Relaxed structures: ScAgZn2

One point defect at a time was put into ScAgZn2: Sc vacancy; Ag vacancy; Sc-on-Ag antisite. The perfect cell has 32 atoms. Its lattice was held, and the atoms relaxed.

A neutral Sc vacancy in ScAgZn2 (Fm-3m), 32-atom cell, relaxed in r2SCAN:
{"group": "Fm-3m", "cell": {"a": 12.795}, "sites": [["Ag", "8c", 0.25, 0.25, 0.25], ["Ag", "24e", 0, 0, 0.2544], ["Sc", "4b", 0, 0, 0.5], ["Sc", "24d", 0, 0.25, 0.25], ["Zn", "32f", 0.1115, 0.1115, 0.1115], ["Zn", "32f", 0.1253, 0.1253, 0.3747]]}

A neutral Sc vacancy in ScAgZn2 (Fm-3m), 32-atom cell, relaxed in PBEsol:
{"group": "Fm-3m", "cell": {"a": 12.692}, "sites": [["Ag", "8c", 0.25, 0.25, 0.25], ["Ag", "24e", 0, 0, 0.2549], ["Sc", "4b", 0, 0, 0.5], ["Sc", "24d", 0, 0.25, 0.25], ["Zn", "32f", 0.1116, 0.1116, 0.1116], ["Zn", "32f", 0.1255, 0.1255, 0.3745]]}

A neutral Sc vacancy in ScAgZn2 (Fm-3m), 32-atom cell, relaxed in r2SCAN+SOC:
{"group": "Fm-3m", "cell": {"a": 12.794}, "sites": [["Ag", "8c", 0.25, 0.25, 0.25], ["Ag", "24e", 0, 0, 0.2545], ["Sc", "4b", 0, 0, 0.5], ["Sc", "24d", 0, 0.25, 0.25], ["Zn", "32f", 0.1115, 0.1115, 0.1115], ["Zn", "32f", 0.1253, 0.1253, 0.3747]]}

A neutral Ag vacancy in ScAgZn2 (Fm-3m), 32-atom cell, relaxed in r2SCAN:
{"group": "Fm-3m", "cell": {"a": 12.795}, "sites": [["Ag", "4a", 0, 0, 0], ["Ag", "24d", 0, 0.25, 0.25], ["Sc", "8c", 0.25, 0.25, 0.25], ["Sc", "24e", 0, 0, 0.2475], ["Zn", "32f", 0.1205, 0.1205, 0.3795], ["Zn", "32f", 0.1252, 0.1252, 0.1252]]}

A neutral Ag vacancy in ScAgZn2 (Fm-3m), 32-atom cell, relaxed in PBEsol:
{"group": "Fm-3m", "cell": {"a": 12.692}, "sites": [["Ag", "4a", 0, 0, 0], ["Ag", "24d", 0, 0.25, 0.25], ["Sc", "8c", 0.25, 0.25, 0.25], ["Sc", "24e", 0, 0, 0.2469], ["Zn", "32f", 0.1202, 0.1202, 0.3798], ["Zn", "32f", 0.1253, 0.1253, 0.1253]]}

A neutral Ag vacancy in ScAgZn2 (Fm-3m), 32-atom cell, relaxed in r2SCAN+SOC:
{"group": "Fm-3m", "cell": {"a": 12.794}, "sites": [["Ag", "4a", 0, 0, 0], ["Ag", "24d", 0, 0.25, 0.25], ["Sc", "8c", 0.25, 0.25, 0.25], ["Sc", "24e", 0, 0, 0.2475], ["Zn", "32f", 0.1205, 0.1205, 0.3795], ["Zn", "32f", 0.1252, 0.1252, 0.1252]]}

A neutral Sc-on-Ag antisite in ScAgZn2 (Fm-3m), 32-atom cell, relaxed in r2SCAN:
{"group": "Fm-3m", "cell": {"a": 12.795}, "sites": [["Ag", "4a", 0, 0, 0], ["Ag", "24d", 0, 0.25, 0.25], ["Sc", "4b", 0, 0, 0.5], ["Sc", "8c", 0.25, 0.25, 0.25], ["Sc", "24e", 0, 0, 0.2506], ["Zn", "32f", 0.1254, 0.1254, 0.1254], ["Zn", "32f", 0.1269, 0.1269, 0.3731]]}

A neutral Sc-on-Ag antisite in ScAgZn2 (Fm-3m), 32-atom cell, relaxed in PBEsol:
{"group": "Fm-3m", "cell": {"a": 12.692}, "sites": [["Ag", "4a", 0, 0, 0], ["Ag", "24d", 0, 0.25, 0.25], ["Sc", "4b", 0, 0, 0.5], ["Sc", "8c", 0.25, 0.25, 0.25], ["Sc", "24e", 0, 0, 0.2505], ["Zn", "32f", 0.1253, 0.1253, 0.1253], ["Zn", "32f", 0.1268, 0.1268, 0.3732]]}

A neutral Sc-on-Ag antisite in ScAgZn2 (Fm-3m), 32-atom cell, relaxed in r2SCAN+SOC:
{"group": "Fm-3m", "cell": {"a": 12.794}, "sites": [["Ag", "4a", 0, 0, 0], ["Ag", "24d", 0, 0.25, 0.25], ["Sc", "4b", 0, 0, 0.5], ["Sc", "8c", 0.25, 0.25, 0.25], ["Sc", "24e", 0, 0, 0.2506], ["Zn", "32f", 0.1254, 0.1254, 0.1254], ["Zn", "32f", 0.1269, 0.1269, 0.3731]]}
